Relaxed structures: SnGeSi4N8

One point defect at a time was put into SnGeSi4N8: Ge-on-Si antisite (site 2 of 4); Si vacancy (site 3 of 4); N-on-Si antisite (site 4 of 4). The perfect cell has 28 atoms. Its lattice was held, and the atoms relaxed.

A neutral Ge-on-Si antisite (site 2 of 4) in SnGeSi4N8 (Pm), 28-atom cell, relaxed in PBE (VASP):
28
Lattice="0 6.071 0 3.9596 0 6.7212 4.1071 3.0355 -6.8067" pbc="T T T"
N 3.085 7.589 -4.661
N 3.068 4.553 -4.636
Si 3.816 3.042 -4.137
Si 3.816 6.065 -4.137
N 3.9 3.021 -2.399
N 3.9 6.085 -2.399
Sn 5.793 3.037 -1.712
Sn 5.793 6.07 -1.712
Si 2.585 3.022 -1.24
Si 2.585 6.084 -1.24
N 2.515 4.553 -0.321
N 2.506 1.518 -0.24
N 5.252 3.033 0.229
N 5.252 6.074 0.229
Ge 5.401 4.553 1.194
Ge 5.372 7.589 1.206
Si 2.287 1.518 1.541
Ge 2.295 4.553 1.548
N 1.39 0.067 2.066
N 1.39 2.969 2.066
N 3.875 1.518 2.302
N 3.967 4.553 2.329
Si 4.329 1.518 3.978
Si 4.361 4.553 3.998
N 5.176 3.023 4.387
N 5.176 6.084 4.387
N 2.922 1.518 4.923
N 2.908 4.553 4.867

A neutral Si vacancy (site 3 of 4) in SnGeSi4N8 (Pm), 28-atom cell, relaxed in PBE (VASP):
27
Lattice="0 6.071 0 3.9596 0 6.7212 4.1071 3.0355 -6.8067" pbc="T T T"
N 3.112 4.553 -4.579
N 3.086 7.589 -4.598
Si 3.801 3.028 -4.024
Si 3.801 6.079 -4.024
N 3.881 3.065 -2.308
N 3.881 6.041 -2.308
N 6.866 4.553 -1.895
Sn 5.817 2.869 -1.652
Sn 5.817 6.237 -1.652
Si 2.483 3.023 -1.242
Si 2.483 6.083 -1.242
N 2.469 1.518 -0.2
N 2.413 4.553 -0.226
N 5.271 3.023 0.324
N 5.271 6.084 0.324
Ge 5.518 4.553 1.204
Ge 5.345 7.589 1.34
Si 2.06 4.553 1.465
Si 2.257 1.518 1.553
N 1.377 3.042 2.073
N 1.377 6.064 2.073
N 3.805 1.518 2.352
N 3.868 4.553 2.413
N 3.936 4.553 3.626
Si 4.25 1.518 4.053
N 5.124 2.948 4.39
N 5.124 6.158 4.39

A neutral N-on-Si antisite (site 4 of 4) in SnGeSi4N8 (Pm), 28-atom cell, spin-polarized, relaxed in PBE (VASP):
28
Lattice="0 6.071 0 3.9596 0 6.7212 4.1071 3.0355 -6.8067" pbc="T T T"
N 3.02 4.833 -4.442
N 3.02 7.309 -4.442
Si 3.907 3.036 -4.026
N 3.195 6.071 -3.784
N 3.642 6.071 -2.496
Sn 5.665 6.071 -2.368
N 3.982 3.036 -2.282
Sn 5.916 3.036 -1.534
Si 2.552 3.036 -1.219
Si 2.473 6.071 -1.151
N 2.504 1.535 -0.227
N 2.504 4.536 -0.227
N 5.275 6.071 -0.067
N 5.886 3.036 0.48
Ge 5.44 4.684 1.126
Ge 5.44 7.458 1.126
Si 2.341 1.55 1.565
Si 2.341 4.521 1.565
N 1.409 6.071 2.017
N 1.669 3.036 2.136
N 3.976 1.453 2.237
N 3.976 4.618 2.237
Si 4.331 1.514 3.937
Si 4.331 4.557 3.937
N 5.195 3.036 4.347
N 5.047 6.071 4.518
N 2.839 1.564 4.727
N 2.839 4.508 4.727
